Relaxed structures: ScInGa2N4

In ScInGa2N4, one Ga atom in 8 was replaced by Si or Cd. All runs used one cell of 32 atoms, in which the atoms and the lattice relaxed.

ScInGa2N4 (C2/m), relaxed in r2SCAN+rVV10:
{"group": "C2/m", "cell": {"a": 10.286, "b": 3.126, "c": 5.361, "beta": 100.0}, "sites": [["Ga", "4i", 0.2488, 0.5, 0.7502], ["In", "2c", 0, 0, 0.5], ["N", "4i", 0.1321, 0, 0.8836], ["N", "4i", 0.136, 0.5, 0.3779], ["Sc", "2b", 0, 0.5, 0]]}

Si substituting for Ga in ScInGa2N4 (C2/m), 1 in 8, relaxed in r2SCAN:
32
Lattice="4.2434 -1.5499 5.2797 5.1817 4.6629 0.0075 -6.1146 1.5527 5.2689" pbc="T T T"
Ga 2.362 3.103 1.322
N 1.145 1.446 1.92
In -0.469 0.004 2.629
In 4.714 1.566 2.641
In -0.47 3.101 2.637
N 3.156 0.004 3.176
N -1.986 1.551 3.276
N 3.186 3.123 3.296
Ga 1.872 1.551 3.956
Ga 7.047 3.119 3.966
Ga 1.87 4.665 3.978
N 0.56 3.105 4.649
N 0.55 0.001 4.656
N 5.715 1.571 4.653
N -4.571 1.546 4.785
Sc 4.241 0.005 5.27
Sc -0.918 1.549 5.274
Sc 4.236 3.114 5.281
Sc -0.953 4.655 5.277
N 2.767 1.552 5.888
N -2.493 3.003 5.938
N 7.928 3.108 5.889
N 2.69 4.772 5.957
Ga 1.442 0.001 6.59
Si -3.742 1.552 6.577
Ga 1.435 3.122 6.605
N 0.205 4.762 7.214
N 0.127 1.565 7.285
N 5.282 3.109 7.282
In -1.396 0.001 7.926
N 2.251 3.109 8.586
Ga 0.941 1.55 9.24

Si substituting for Ga in ScInGa2N4 (C2/m), 1 in 8, relaxed in PBEsol:
32
Lattice="4.243 -1.55 5.2792 5.17 4.6584 0.0151 -6.0924 1.5504 5.2503" pbc="T T T"
Ga 2.363 3.1 1.325
N 1.148 1.443 1.913
In -0.464 0.003 2.622
In 4.71 1.564 2.644
In -0.464 3.097 2.63
N 3.148 0.005 3.174
N -1.978 1.547 3.272
N 3.181 3.121 3.299
Ga 1.87 1.549 3.949
Ga 7.032 3.115 3.968
Ga 1.868 4.661 3.975
N 0.544 -0.001 4.657
N 5.696 1.568 4.662
N 0.555 3.102 4.651
N -4.556 1.541 4.787
Sc 4.242 0.004 5.269
Sc -0.902 1.547 5.262
Sc 4.232 3.11 5.278
Sc -0.945 4.649 5.266
N 2.779 1.55 5.873
N -2.467 3 5.917
N 7.928 3.104 5.882
N 2.705 4.768 5.949
Ga 1.454 0 6.584
Si -3.717 1.548 6.564
Ga 1.448 3.117 6.599
N 0.218 4.758 7.197
N 0.143 1.561 7.27
N 5.286 3.104 7.274
In -1.378 0 7.915
N 2.256 3.102 8.58
Ga 0.951 1.546 9.228

Si substituting for Ga in ScInGa2N4 (C2/m), 1 in 8, relaxed in r2SCAN+rVV10:
32
Lattice="4.233 -1.5465 5.2658 5.1678 4.649 0.0074 -6.1017 1.5519 5.2575" pbc="T T T"
Ga 2.356 3.096 1.317
N 1.139 1.444 1.917
In -0.469 0.004 2.622
In 4.704 1.563 2.634
In -0.469 3.092 2.631
N 3.149 0.002 3.168
N -1.984 1.549 3.27
N 3.175 3.113 3.288
Ga 1.866 1.547 3.946
Ga 7.028 3.109 3.956
Ga 1.863 4.653 3.968
N 0.551 0.002 4.642
N 5.702 1.566 4.64
N 0.559 3.098 4.637
N -4.563 1.545 4.771
Sc 4.229 0.005 5.254
Sc -0.916 1.547 5.261
Sc 4.223 3.108 5.269
Sc -0.954 4.642 5.265
N 2.757 1.546 5.876
N -2.493 2.996 5.927
N 7.905 3.098 5.876
N 2.678 4.76 5.944
Ga 1.438 0.002 6.573
Si -3.734 1.551 6.561
Ga 1.431 3.114 6.589
N 0.2 4.75 7.197
N 0.125 1.563 7.268
N 5.267 3.102 7.264
In -1.393 0.003 7.908
N 2.245 3.101 8.564
Ga 0.937 1.549 9.217

Cd substituting for Ga in ScInGa2N4 (C2/m), 1 in 8, relaxed in r2SCAN:
32
Lattice="4.2333 -1.5824 5.3105 5.1938 4.7496 -0.015 -6.151 1.5804 5.3387" pbc="T T T"
Ga 2.393 3.188 1.32
N 0.964 1.685 2.085
In -0.477 -0.002 2.677
In 4.691 1.556 2.658
N -2.015 1.577 3.316
N 3.192 3.155 3.281
N 3.205 0.013 3.441
Ga 1.855 1.591 4.01
Ga 7.06 3.164 3.986
Ga 1.876 4.733 3.954
N -4.719 1.589 4.591
N 0.53 -0.004 4.706
N 5.735 1.565 4.708
N 0.535 3.178 4.715
Sc -0.97 1.584 5.315
Sc 4.265 3.154 5.303
Sc -0.932 4.755 5.339
Sc 4.244 0.005 5.353
N 2.731 1.585 5.941
N 7.954 3.171 5.932
N -2.362 3.255 5.872
N 2.842 4.649 5.868
Ga 1.414 -0.001 6.648
Cd -3.783 1.585 6.644
Ga 1.411 3.142 6.631
N 0.074 1.571 7.325
N 5.302 3.166 7.312
N 0.017 4.648 7.394
In 3.735 4.746 7.932
In 3.73 1.612 7.988
N 2.217 3.172 8.587
Ga 0.895 1.591 9.3

Cd substituting for Ga in ScInGa2N4 (C2/m), 1 in 8, relaxed in PBEsol:
32
Lattice="4.2289 -1.5786 5.3077 5.1788 4.7377 -0.0075 -6.1263 1.5772 5.3215" pbc="T T T"
Ga 2.394 3.175 1.321
N 0.97 1.681 2.078
In -0.47 -0.002 2.672
In 4.679 1.551 2.66
N -2.007 1.573 3.312
N 3.186 3.148 3.286
N 3.193 0.013 3.442
Ga 1.869 4.722 3.947
Ga 1.849 1.588 4.007
Ga 7.039 3.154 3.99
N -4.702 1.586 4.582
N 0.529 -0.002 4.701
N 5.721 1.562 4.711
N 0.535 3.169 4.709
Sc -0.966 1.581 5.307
Sc 4.264 3.145 5.3
Sc -0.916 4.747 5.331
Sc 4.243 0.004 5.354
N 2.738 1.58 5.933
N -2.345 3.247 5.857
N 7.949 3.163 5.931
N 2.841 4.636 5.861
Ga 1.426 0 6.64
Cd -3.758 1.581 6.626
Ga 1.422 3.139 6.622
N 0.085 1.568 7.308
N 5.301 3.159 7.303
N 0.031 4.637 7.378
In 3.733 4.735 7.925
In 3.73 1.609 7.98
N 2.219 3.164 8.583
Ga 0.9 1.588 9.285

Cd substituting for Ga in ScInGa2N4 (C2/m), 1 in 8, relaxed in r2SCAN+rVV10:
32
Lattice="4.2251 -1.578 5.3038 5.1799 4.7364 -0.012 -6.1312 1.5757 5.3256" pbc="T T T"
Ga 2.387 3.175 1.32
N 0.966 1.681 2.079
In -0.473 -0.003 2.671
In 4.679 1.551 2.656
N -2.008 1.573 3.311
N 3.185 3.147 3.28
N 3.197 0.012 3.436
Ga 1.873 4.72 3.947
Ga 1.852 1.587 4.005
Ga 7.042 3.153 3.984
N -4.702 1.585 4.579
N 0.532 -0.003 4.696
N 5.723 1.561 4.702
N 0.536 3.169 4.705
Sc 4.236 0.005 5.347
Sc -0.965 1.58 5.305
Sc 4.257 3.144 5.295
Sc -0.927 4.744 5.325
N 2.728 1.581 5.933
N -2.354 3.246 5.863
N 7.938 3.163 5.928
N 2.835 4.636 5.861
Ga 1.415 -0.001 6.638
Cd -3.77 1.579 6.63
Ga 1.41 3.137 6.621
N 0.081 1.567 7.309
N 5.293 3.158 7.3
N 0.025 4.633 7.379
In 3.729 4.733 7.92
In 3.724 1.608 7.976
N 2.216 3.164 8.579
Ga 0.898 1.585 9.284
